Relaxed structures: HfWC

Films of HfWC with (11-20) faces were cut to different thicknesses. Each has the bulk's composition, and bare surfaces. The in-plane lattice was held at the bulk's, and all atoms relaxed.

HfWC (P3m1), relaxed in PBE (VASP):
{"group": "P3m1", "cell": {"a": 3.122, "c": 5.03}, "sites": [["C", "1a", 0, 0, 0.989], ["Hf", "1b", "1/3", "2/3", 0.2582], ["W", "1c", "2/3", "1/3", 0.7527]]}

The (11-20) surface of HfWC (P3m1), 4.7 Å film, relaxed in PBE (VASP):
9
Lattice="5.0296 0 0 0 5.4066 0 0 0 16.1217" pbc="T T F"
Hf 3.794 0.974 6.476
C 0.102 2.712 6.528
W 1.22 4.366 6.816
C 4.966 0.114 8.061
W 1.24 1.79 8.061
Hf 3.681 3.618 8.061
W 1.22 4.366 9.305
Hf 3.794 0.974 9.645
C 0.102 2.712 9.594

The (11-20) surface of HfWC (P3m1), 6.2 Å film, relaxed in PBE (VASP):
12
Lattice="5.0296 0 0 0 5.4066 0 0 0 17.6825" pbc="T T F"
Hf 3.837 0.927 6.463
C 0.131 2.737 6.511
W 1.234 4.383 6.787
Hf 3.682 3.613 8.021
C 5.018 0.046 8.071
W 1.187 1.811 8.075
C 5.018 2.749 9.612
W 1.187 4.514 9.608
Hf 3.682 0.91 9.662
W 1.234 1.679 10.895
C 0.131 0.033 11.171
Hf 3.837 3.631 11.219

The (11-20) surface of HfWC (P3m1), 7.8 Å film, relaxed in PBE (VASP):
15
Lattice="5.0296 0 0 0 5.4066 0 0 0 19.2433" pbc="T T F"
Hf 3.857 0.929 6.456
C 0.137 2.734 6.546
W 1.227 4.402 6.771
Hf 3.658 3.617 8.009
C 0.002 0.04 8.06
W 1.226 1.795 8.063
Hf 3.721 0.906 9.622
C 0.025 2.706 9.622
W 1.186 4.495 9.622
C 0.002 0.04 11.183
W 1.226 1.795 11.18
Hf 3.658 3.617 11.235
W 1.227 4.402 12.473
C 0.137 2.734 12.697
Hf 3.857 0.929 12.788
